Relaxed structures: HfTi2VO8

A uniaxial stress strained HfTi2VO8 along [010]. Positive strain is tensile. Indices refer to the conventional cell of the ordered crystal (P2). The atoms and the rest of the lattice relaxed, so that the only stress is the imposed one.

HfTi2VO8 (P2), spin-polarized, unstable to distortion according to a learned potential, relaxed in LDA (GPAW):
{"group": "P2", "cell": {"a": 5.338, "b": 5.348, "c": 5.52, "beta": 118.81}, "sites": [["Hf", "1a", 0, 0.9981, 0], ["O", "2e", 0.2087, 0.2582, 0.9027], ["O", "2e", 0.2191, 0.9974, 0.4316], ["O", "2e", 0.2913, 0.505, 0.577], ["O", "2e", 0.3079, 0.7392, 0.1023], ["Ti", "1b", 0, 0.2558, 0.5], ["Ti", "1c", 0.5, 0.5003, 0], ["V", "1d", 0.5, 0.7462, 0.5]]}

HfTi2VO8 (P2), -2% uniaxial strain along [010], spin-polarized, relaxed in LDA (GPAW):
{"group": "P2", "cell": {"a": 5.388, "b": 5.241, "c": 5.57, "beta": 118.88}, "sites": [["Hf", "1a", 0, 0.9986, 0], ["O", "2e", 0.2081, 0.2582, 0.9001], ["O", "2e", 0.2179, 0.9977, 0.4288], ["O", "2e", 0.2924, 0.5049, 0.5784], ["O", "2e", 0.3094, 0.7397, 0.1044], ["Ti", "1b", 0, 0.2545, 0.5], ["Ti", "1c", 0.5, 0.5008, 0], ["V", "1d", 0.5, 0.7452, 0.5]]}

HfTi2VO8 (P2), -1% uniaxial strain along [010], spin-polarized, relaxed in LDA (GPAW):
{"group": "P2", "cell": {"a": 5.363, "b": 5.294, "c": 5.549, "beta": 118.9}, "sites": [["Hf", "1a", 0, 0.0013, 0], ["O", "2e", 0.2056, 0.26, 0.8966], ["O", "2e", 0.2121, 0.0029, 0.4301], ["O", "2e", 0.2855, 0.4957, 0.5777], ["O", "2e", 0.3066, 0.7413, 0.0985], ["Ti", "1c", 0.5, 0.4991, 0], ["Ti", "1d", 0.5, 0.7452, 0.5], ["V", "1b", 0, 0.2547, 0.5]]}

HfTi2VO8 (P2), +1% uniaxial strain along [010], spin-polarized, relaxed in LDA (GPAW):
{"group": "P2", "cell": {"a": 5.313, "b": 5.401, "c": 5.5, "beta": 118.84}, "sites": [["Hf", "1a", 0, 0.9985, 0], ["O", "2e", 0.2088, 0.2588, 0.9039], ["O", "2e", 0.2193, 0.9972, 0.4328], ["O", "2e", 0.2911, 0.5048, 0.5764], ["O", "2e", 0.3073, 0.7395, 0.1012], ["Ti", "1b", 0, 0.255, 0.5], ["Ti", "1c", 0.5, 0.5007, 0], ["V", "1d", 0.5, 0.7453, 0.5]]}

HfTi2VO8 (P2), +2% uniaxial strain along [010], spin-polarized, relaxed in LDA (GPAW):
{"group": "P2", "cell": {"a": 5.287, "b": 5.455, "c": 5.474, "beta": 118.7}, "sites": [["Hf", "1a", 0, 0.0001, 0], ["O", "2e", 0.2065, 0.2594, 0.8999], ["O", "2e", 0.2145, 0.0027, 0.4338], ["O", "2e", 0.2847, 0.4952, 0.5758], ["O", "2e", 0.3041, 0.7399, 0.0952], ["Ti", "1c", 0.5, 0.4977, 0], ["Ti", "1d", 0.5, 0.749, 0.5], ["V", "1b", 0, 0.2587, 0.5]]}

HfTi2VO8 (P2), +2% uniaxial strain along [010], other dimensions held, spin-polarized, relaxed in LDA (GPAW):
{"group": "P2", "cell": {"a": 5.338, "b": 5.455, "c": 5.521, "beta": 118.83}, "sites": [["Hf", "1a", 0, 0.9987, 0], ["O", "2e", 0.2085, 0.2588, 0.9033], ["O", "2e", 0.2186, 0.9975, 0.4316], ["O", "2e", 0.2917, 0.5051, 0.5777], ["O", "2e", 0.3072, 0.7397, 0.1015], ["Ti", "1b", 0, 0.2539, 0.5], ["Ti", "1c", 0.5, 0.501, 0], ["V", "1d", 0.5, 0.7441, 0.5]]}
